Crystal record: ErCu2As2 (P-3m1)

ErCu2As2 was modelled from UCu2As2 (P-3m1) by replacing U by Er.

How was it computed?
Structure relaxed by PBEsol in our DFT code. Also run on that structure: the hybrid HSE06 (our DFT code). Relaxed separately: the machine-learned potential MACE-MPA-0 and r2SCAN (VASP).

Computing times, on virtual CPUs of a shared AMD EPYC server
Method | k-points | One run
PBEsol (our DFT code) | 10×10×6 | 66 s on 2 CPUs
r2SCAN (VASP) | 10×10×6 | not given
HSE06 (our DFT code) | 8×8×5 | 95 s on 16 CPUs
MACE-MPA-0 | n/a | under 1 s on 1 CPU
One run is the wall time to compute the 5-atom cell from scratch, at fixed geometry with those k-points, plus any analysis of its bands, orbitals and charges, which differs between methods.

PBEsol: Without U the 4f levels lie too near the Fermi level. HSE06: An open 4f shell can settle in one of several states, which need not be the lowest. r2SCAN: Without U the 4f levels lie too near the Fermi level. HSE06 tends to make a metal's bands too wide and its moments too large, so a GGA is often nearer to measurement. The density of states is a broadened average over interpolated bands, and can be 20% or more from the value at the Fermi level itself. The spins were started parallel, and another order may lie lower.

Where are the atoms?
The crystal is trigonal, P-3m1 (No. 164), with a = 3.999 Å, c = 6.454 Å. Its sites are Cu 2d (2/3, 1/3, 0.363); As 2d (1/3, 2/3, 0.261); Er 1a (0, 0, 0).

What does the calculation predict?
Property | PBEsol | HSE06 | MACE-MPA-0 | r2SCAN
Formation energy (eV/atom) | −0.597 | n/a | −0.617 | −0.835
Spin moment per atom (μB) | 0.53 | 0.58 | n/a | 0.57
Volume per atom (Å³) | 17.88 | n/a | 18.48 | 18.30
Bulk modulus (GPa) | n/a | n/a | 98 | n/a
Density of states at E_F (states/eV per atom) | 1.48 | 0.36 | n/a | 0.49

It has no band gap in PBEsol, and the states at the Fermi level are mainly Er f. It has none in HSE06 either.

What is known of its stability?
At 0 K, MACE-MPA-0 finds no imaginary vibration in a supercell of 40 atoms.